Crystal record: Tl2SnI6 (Fm-3m)

Tl2SnI6 was built from Tl2SnCl6 (Fm-3m) by replacing Cl by I.

Method
VASP relaxed the cell in r2SCAN, with PBE PAW potentials (Sn_d, I, Tl_d), a 520 eV cutoff, Gaussian smearing of 0.02 eV. That geometry also served for the hybrid HSE06 (VASP). A copy was also relaxed with PBEsol (VASP) and the machine-learned potential SevenNet-l3i5.

Computing times, on virtual CPUs of a shared Intel Xeon server
Method | k-points | One run
r2SCAN (VASP) | 5×5×5 | not given
r2SCAN (GPAW) | 5×5×5 | 12 min on 8 CPUs
PBEsol (VASP) | 5×5×5 | not given
mBJ (VASP) | 5×5×5 | not given
HSE06 (VASP) | 3×3×3 | not given
SevenNet-l3i5 | n/a | under 1 s on 1 CPU
One run is the wall time to compute the 9-atom cell from scratch, at fixed geometry with those k-points, plus any analysis of its bands, orbitals and charges, which differs between methods.

A machine-learned potential finds that this structure, once disturbed, distorts and gains at least 40 meV per atom. Spin-orbit coupling is left out of the properties listed below, though the crystal holds I and Tl. The formation energy's elemental references include the I2 molecule.

Structure
The crystal is cubic (Fm-3m). Its primitive cell in extended XYZ format, in Å:
9
Lattice="-4.0405 -4.0405 5.7141 -4.0405 4.0405 5.7141 -8.0809 0 0" pbc="T T T"
I -8.081 0 8.566
I -10.097 -2.017 5.714
I -6.064 2.017 5.714
I -8.081 0 2.862
I -10.097 2.017 5.714
I -6.064 -2.017 5.714
Sn 0 0 0
Tl -12.121 0 8.571
Tl -4.04 0 2.857

Sn has 6 I at 2.86 Å.

Properties
Method | Band gap (eV) | Formation energy (eV/atom) | Volume per atom (Å³) | Highest TO phonon at Γ (cm⁻¹)
r2SCAN | 0.15 | −0.683 | 41.46 | n/a
HSE06 | 0.59 | n/a | n/a | n/a
PBEsol | 0.00 | −0.607 | 38.32 | 167
SevenNet-l3i5 | n/a | −0.569 | 43.75 | 145

The r2SCAN gap is so narrow that the bands may be crossed or inverted.

Stability
At 0 K, PBEsol finds it unstable, with imaginary vibration at the zone centre (down to 37i cm⁻¹).